Relaxed structures: MgHgSe2

Films of MgHgSe2 with (100) faces were cut to different thicknesses. Each has the bulk's composition, and bare surfaces. Indices refer to the conventional cell of the ordered crystal (Pna21). On the hexagonal axes of the simpler crystal in which Mg and Hg aren't told apart, (100) is of the type {10-10}. The in-plane lattice was held at the bulk's, and all atoms relaxed.

MgHgSe2 (Pna21), relaxed in HSE06:
{"group": "Pna2_1", "cell": {"a": 7.442, "b": 8.555, "c": 7.003}, "sites": [["Hg", "4a", 0.0864, 0.6242, 0.0012], ["Mg", "4a", 0.0838, 0.1247, 0.9996], ["Se", "4a", 0.0769, 0.1194, 0.3683], ["Se", "4a", 0.0879, 0.6314, 0.383]]}

The (100) surface of MgHgSe2 (Pna21), 3.7 Å film, relaxed in HSE06:
8
Lattice="8.5508 0 0 0 7.0011 0 0 0 14.2918" pbc="T T F"
Se 5.351 0.997 6.152
Se 1.022 1.077 6.325
Hg 3.19 6.798 6.993
Mg 7.462 6.866 6.962
Hg 5.361 3.298 7.299
Mg 1.088 3.365 7.33
Se 7.529 4.578 7.966
Se 3.2 4.497 8.14

The (100) surface of MgHgSe2 (Pna21), 3.7 Å film, relaxed in PBEsol:
8
Lattice="8.5063 0 0 0 6.9679 0 0 0 14.2918" pbc="T T F"
Se 5.311 0.999 6.132
Se 1.017 1.067 6.285
Hg 3.167 6.762 6.991
Mg 7.416 6.834 6.978
Hg 5.339 3.278 7.301
Mg 1.091 3.351 7.313
Se 7.49 4.551 8.007
Se 3.195 4.483 8.16

The (100) surface of MgHgSe2 (Pna21), 3.7 Å film, relaxed in r2SCAN:
8
Lattice="8.549 0 0 0 7.0072 0 0 0 14.2918" pbc="T T F"
Se 5.349 0.991 6.127
Se 1.025 1.085 6.343
Hg 3.197 6.796 7.009
Mg 7.46 6.879 6.958
Hg 5.352 3.292 7.283
Mg 1.089 3.376 7.334
Se 7.524 4.589 7.949
Se 3.2 4.494 8.165

The (100) surface of MgHgSe2 (Pna21), 7.4 Å film, relaxed in HSE06:
16
Lattice="8.5508 0 0 0 7.0011 0 0 0 17.9969" pbc="T T F"
Se 5.424 0.821 6.231
Se 0.959 0.958 6.258
Mg 1.062 3.239 7.228
Hg 5.381 3.171 7.172
Hg 3.164 0.204 7.385
Mg 7.498 0.117 7.59
Se 3.192 4.447 7.917
Se 7.523 4.517 7.881
Se 7.467 0.946 10.08
Se 3.247 1.016 10.116
Mg 3.223 3.617 10.407
Hg 7.439 3.705 10.612
Hg 1.106 6.671 10.825
Mg 5.338 6.74 10.769
Se 5.234 4.459 11.738
Se 1.148 4.322 11.766

The (100) surface of MgHgSe2 (Pna21), 7.4 Å film, relaxed in PBEsol:
16
Lattice="8.5063 0 0 0 6.9679 0 0 0 17.9969" pbc="T T F"
Se 5.38 0.807 6.234
Se 0.97 0.945 6.235
Hg 5.337 3.13 7.214
Mg 1.067 3.188 7.301
Hg 3.139 0.229 7.449
Mg 7.469 0.138 7.585
Se 3.187 4.452 7.937
Se 7.474 4.501 7.887
Se 3.221 1.018 10.11
Se 7.441 0.968 10.06
Mg 3.216 3.622 10.411
Hg 7.392 3.713 10.548
Mg 5.32 6.672 10.696
Hg 1.084 6.614 10.783
Se 1.127 4.291 11.763
Se 5.223 4.429 11.762

The (100) surface of MgHgSe2 (Pna21), 7.4 Å film, relaxed in r2SCAN:
16
Lattice="8.549 0 0 0 7.0072 0 0 0 17.9969" pbc="T T F"
Se 5.429 0.808 6.227
Se 0.956 0.963 6.258
Mg 1.065 3.242 7.232
Hg 5.369 3.153 7.192
Hg 3.163 0.227 7.403
Mg 7.501 0.114 7.591
Se 3.187 4.455 7.927
Se 7.526 4.527 7.865
Se 3.252 1.023 10.132
Se 7.462 0.952 10.07
Mg 3.227 3.617 10.406
Hg 7.437 3.73 10.594
Hg 1.094 6.657 10.805
Mg 5.34 6.746 10.765
Se 5.23 4.466 11.739
Se 1.155 4.312 11.77

The (100) surface of MgHgSe2 (Pna21), 11.1 Å film, relaxed in HSE06:
24
Lattice="8.5508 0 0 0 7.0011 0 0 0 21.702" pbc="T T F"
Se 5.426 0.752 6.243
Se 0.943 0.88 6.293
Hg 5.324 3.113 7.127
Mg 1.068 3.187 7.171
Hg 3.165 0.176 7.429
Mg 7.48 0.081 7.657
Se 7.513 4.469 7.773
Se 3.177 4.414 7.875
Se 7.424 0.919 10.126
Se 3.263 1.009 10.114
Mg 3.238 3.592 10.343
Hg 7.444 3.616 10.368
Hg 1.107 0.116 11.334
Mg 5.313 0.091 11.359
Se 1.127 4.42 11.576
Se 5.288 4.51 11.588
Se 5.374 0.913 13.827
Se 1.038 0.968 13.929
Mg 1.071 3.582 14.045
Hg 5.386 3.677 14.273
Mg 7.482 6.688 14.531
Hg 3.227 6.614 14.575
Se 7.608 4.381 15.409
Se 3.124 4.253 15.459

The (100) surface of MgHgSe2 (Pna21), 11.1 Å film, relaxed in PBEsol:
24
Lattice="8.5063 0 0 0 6.9679 0 0 0 21.702" pbc="T T F"
Se 5.396 0.74 6.257
Se 0.934 0.857 6.284
Hg 5.279 3.073 7.191
Mg 1.074 3.129 7.259
Hg 3.141 0.185 7.449
Mg 7.444 0.088 7.685
Se 7.467 4.446 7.782
Se 3.169 4.418 7.905
Se 7.394 0.932 10.138
Se 3.226 1.015 10.09
Hg 7.404 3.613 10.344
Mg 3.234 3.591 10.36
Mg 5.272 0.107 11.342
Hg 1.103 0.129 11.358
Se 1.113 4.416 11.564
Se 5.281 4.499 11.612
Se 5.337 0.934 13.797
Se 1.039 0.962 13.92
Mg 1.063 3.572 14.017
Hg 5.365 3.669 14.253
Mg 7.432 6.613 14.443
Hg 3.227 6.557 14.511
Se 3.11 4.224 15.445
Se 7.573 4.34 15.418

The (100) surface of MgHgSe2 (Pna21), 11.1 Å film, relaxed in r2SCAN:
24
Lattice="8.549 0 0 0 7.0072 0 0 0 21.702" pbc="T T F"
Se 5.444 0.742 6.239
Se 0.939 0.885 6.293
Hg 5.302 3.095 7.155
Mg 1.068 3.19 7.183
Hg 3.17 0.196 7.422
Mg 7.488 0.07 7.665
Se 7.512 4.474 7.766
Se 3.169 4.427 7.886
Se 7.419 0.916 10.121
Se 3.271 1.02 10.115
Mg 3.235 3.597 10.346
Hg 7.437 3.621 10.366
Hg 1.112 0.117 11.336
Mg 5.314 0.093 11.356
Se 1.13 4.419 11.581
Se 5.278 4.524 11.587
Se 5.38 0.923 13.816
Se 1.037 0.97 13.936
Mg 1.061 3.573 14.037
Hg 5.379 3.699 14.28
Hg 3.247 6.598 14.547
Mg 7.481 6.694 14.519
Se 7.61 4.389 15.409
Se 3.105 4.246 15.463

The (100) surface of MgHgSe2 (Pna21), 14.8 Å film, relaxed in HSE06:
32
Lattice="8.5508 0 0 0 7.0011 0 0 0 25.4072" pbc="T T F"
Se 5.424 0.72 6.248
Se 0.955 0.845 6.297
Hg 5.322 3.089 7.108
Mg 1.069 3.168 7.127
Hg 3.171 0.167 7.469
Mg 7.483 0.064 7.66
Se 7.516 4.447 7.735
Se 3.173 4.388 7.847
Se 7.433 0.885 10.133
Se 3.276 0.975 10.141
Mg 3.222 3.553 10.305
Hg 7.486 3.565 10.311
Hg 1.112 0.093 11.379
Mg 5.333 0.085 11.407
Se 1.131 4.404 11.549
Se 5.299 4.498 11.49
Se 5.407 0.904 13.859
Se 1.024 0.997 13.918
Mg 1.058 3.585 14
Hg 5.387 3.594 14.028
Hg 3.211 0.064 15.096
Mg 7.497 0.053 15.102
Se 3.158 4.385 15.274
Se 7.551 4.475 15.266
Se 7.449 0.888 17.56
Se 3.24 0.947 17.672
Mg 3.208 3.565 17.748
Hg 7.446 3.668 17.938
Hg 1.047 6.59 18.299
Mg 5.345 6.669 18.28
Se 5.23 4.345 19.11
Se 1.149 4.221 19.159

The (100) surface of MgHgSe2 (Pna21), 14.8 Å film, relaxed in PBEsol:
32
Lattice="8.5063 0 0 0 6.9679 0 0 0 25.4072" pbc="T T F"
Se 5.394 0.708 6.268
Se 0.947 0.817 6.301
Hg 5.275 3.049 7.18
Mg 1.071 3.113 7.215
Hg 3.15 0.176 7.5
Mg 7.444 0.071 7.697
Se 7.466 4.425 7.75
Se 3.162 4.392 7.884
Se 3.254 0.973 10.132
Se 7.402 0.894 10.155
Mg 3.216 3.547 10.329
Hg 7.449 3.561 10.297
Hg 1.112 0.091 11.381
Mg 5.301 0.092 11.414
Se 5.291 4.48 11.512
Se 1.118 4.394 11.55
Se 5.371 0.91 13.857
Se 1.037 0.996 13.895
Mg 1.048 3.576 13.993
Hg 5.365 3.575 14.027
Hg 3.196 0.077 15.111
Mg 7.469 0.063 15.079
Se 3.149 4.378 15.252
Se 7.507 4.457 15.275
Se 7.415 0.908 17.523
Se 3.213 0.941 17.657
Mg 3.19 3.555 17.71
Hg 7.404 3.66 17.908
Hg 1.021 6.533 18.227
Mg 5.324 6.597 18.192
Se 1.14 4.192 19.139
Se 5.2 4.301 19.106

The (100) surface of MgHgSe2 (Pna21), 14.8 Å film, relaxed in r2SCAN:
32
Lattice="8.549 0 0 0 7.0072 0 0 0 25.4072" pbc="T T F"
Se 5.44 0.71 6.244
Se 0.951 0.851 6.3
Hg 5.299 3.07 7.136
Mg 1.067 3.172 7.141
Hg 3.176 0.187 7.468
Mg 7.49 0.053 7.666
Se 7.513 4.453 7.729
Se 3.165 4.401 7.861
Se 7.425 0.88 10.129
Se 3.286 0.987 10.145
Mg 3.222 3.56 10.311
Hg 7.481 3.567 10.31
Hg 1.115 0.091 11.37
Mg 5.333 0.082 11.409
Se 5.293 4.508 11.492
Se 1.135 4.404 11.554
Se 5.409 0.901 13.853
Se 1.018 1.005 13.915
Mg 1.058 3.586 13.998
Hg 5.39 3.595 14.037
Hg 3.206 0.064 15.097
Mg 7.496 0.057 15.096
Se 3.15 4.383 15.278
Se 7.561 4.49 15.262
Se 7.44 0.898 17.547
Se 3.239 0.95 17.678
Mg 3.216 3.556 17.741
Hg 7.451 3.691 17.94
Hg 1.025 6.573 18.271
Mg 5.342 6.676 18.266
Se 5.225 4.355 19.107
Se 1.166 4.214 19.164
